Relaxed structures: Hf6TiMnPd4

Shear strain was applied to Hf6TiMnPd4 between [110] and [001]. The strain is the decrease of the right angle between them, in hundredths of a radian. Indices refer to the conventional cell of the ordered crystal (I4mm). On the tetragonal axes of the simpler crystal in which Mn and Ti aren't told apart, [001] is of the type <001> and [110] is of the type <100>. Only the atoms relaxed in the strained cells.

Hf6TiMnPd4 (I4mm), spin-polarized, not the ground state, relaxed in PBEsol:
{"group": "I4mm", "cell": {"a": 4.565, "c": 20.441}, "sites": [["Hf", "2a", 0, 0, 0.2642], ["Hf", "2a", 0, 0, 0.7599], ["Hf", "4b", 0, 0.5, 0.1644], ["Hf", "4b", 0, 0.5, 0.4978], ["Mn", "2a", 0, 0, 0.4198], ["Pd", "2a", 0, 0, 0.0758], ["Pd", "2a", 0, 0, 0.5815], ["Pd", "4b", 0, 0.5, 0.3436], ["Ti", "2a", 0, 0, 0.9102]]}

Hf6TiMnPd4 (I4mm), +1.5% shear strain between [110] and [001], spin-polarized, not the ground state, relaxed in PBEsol:
{"group": "Cm", "cell": {"a": 6.456, "b": 6.456, "c": 10.672, "beta": 106.75}, "sites": [["Hf", "2a", 0.2585, 0, 0.5197], ["Hf", "2a", 0.2603, 0.5, 0.5287], ["Hf", "4b", 0.2484, 0.249, 0.9954], ["Hf", "4b", 0.4147, 0.2503, 0.3288], ["Mn", "2a", 0.4169, 0.5, 0.8398], ["Pd", "2a", 0.0759, 0.5, 0.1514], ["Pd", "2a", 0.0818, 0, 0.1628], ["Pd", "4b", 0.0928, 0.2412, 0.6874], ["Ti", "2a", 0.4177, 0, 0.8201]]}

Hf6TiMnPd4 (I4mm), +3% shear strain between [110] and [001], spin-polarized, not the ground state, relaxed in PBEsol:
{"group": "Cm", "cell": {"a": 6.457, "b": 6.456, "c": 10.626, "beta": 105.96}, "sites": [["Hf", "2a", 0.2418, 0.5, 0.471], ["Hf", "2a", 0.2428, 0, 0.4805], ["Hf", "4b", 0.0845, 0.2505, 0.6712], ["Hf", "4b", 0.2515, 0.2486, 0.0047], ["Mn", "2a", 0.084, 0.5, 0.1598], ["Pd", "2a", 0.4176, 0, 0.8372], ["Pd", "2a", 0.4246, 0.5, 0.8489], ["Pd", "4b", 0.4078, 0.2375, 0.3124], ["Ti", "2a", 0.079, 0, 0.1803]]}

Hf6TiMnPd4 (I4mm), +4.5% shear strain between [110] and [001], spin-polarized, not the ground state, relaxed in PBEsol:
{"group": "Cm", "cell": {"a": 6.458, "b": 6.456, "c": 10.581, "beta": 105.17}, "sites": [["Hf", "2a", 0.2434, 0.5, 0.4705], ["Hf", "2a", 0.2442, 0, 0.4807], ["Hf", "4b", 0.0834, 0.2505, 0.6712], ["Hf", "4b", 0.2516, 0.2483, 0.0049], ["Mn", "2a", 0.0842, 0.5, 0.1593], ["Pd", "2a", 0.4168, 0, 0.8371], ["Pd", "2a", 0.4254, 0.5, 0.8493], ["Pd", "4b", 0.4082, 0.2349, 0.3121], ["Ti", "2a", 0.0766, 0, 0.1808]]}
